Crystal record: Hf5MoSi4 (P4/m)

The starting structure is a calculated one, made by putting other elements into a structure from the Materials Project or the Crystallography Open Database and relaxing it with the learned potential PET-OMat.

Method
VASP relaxed the cell in r2SCAN, with PBE PAW potentials (Si, Mo_sv, Hf_pv), a 450 eV cutoff, Gaussian smearing of 0.1 eV. A copy was also relaxed with PBEsol (VASP) and the machine-learned potential PET-OMat-S.

Computing times, on virtual CPUs of a shared Intel Xeon server
Method | k-points | One run
r2SCAN (VASP) | 5×5×9 | not given
r2SCAN (GPAW) | 5×5×9 | 8.4 min on 8 CPUs
PBEsol (VASP) | 5×5×9 | not given
SCAN (VASP) | 5×5×9 | not given
mBEEF (VASP) | 5×5×9 | not given
PET-OMat-S | n/a | under 1 s on 1 CPU
One run is the wall time to compute the 10-atom cell from scratch, at fixed geometry with those k-points, plus any analysis of its bands, orbitals and charges, which differs between methods.

The density of states is a broadened average over interpolated bands, and can be 20% or more from the value at the Fermi level itself.

Structure
The crystal is tetragonal (P4/m). Its primitive cell in JSON:
{"lattice_angstrom": [[6.826, 0.0, 0.0], [0.0, 6.826, 0.0], [0.0, 0.0, 3.6904]], "species": ["Si", "Si", "Si", "Si", "Mo", "Hf", "Hf", "Hf", "Hf", "Hf"], "fractional": [[0.1259, 0.624, 0.0], [0.8741, 0.376, 0.0], [0.376, 0.1259, 0.0], [0.624, 0.8741, 0.0], [0.5, 0.5, 0.0], [0.0, 0.0, 0.0], [0.1811, 0.3319, 0.5], [0.8189, 0.6681, 0.5], [0.6681, 0.1811, 0.5], [0.3319, 0.8189, 0.5]]}

Stability
At 0 K, PET-OMat-S finds no imaginary vibration in a supercell of 80 atoms.

Properties
Formation energy (eV/atom): r2SCAN gives −0.822, PBEsol gives −0.844, PET-OMat-S gives −0.776
Volume per atom (Å³): r2SCAN gives 17.20, PBEsol gives 16.91, PET-OMat-S gives 17.40
Bulk modulus (GPa): PET-OMat-S gives 157
Density of states within 0.4 eV of E_F (states/eV per atom): r2SCAN gives 0.42, PBEsol gives 0.46

It has no band gap in r2SCAN, and the states at the Fermi level are mainly Hf d.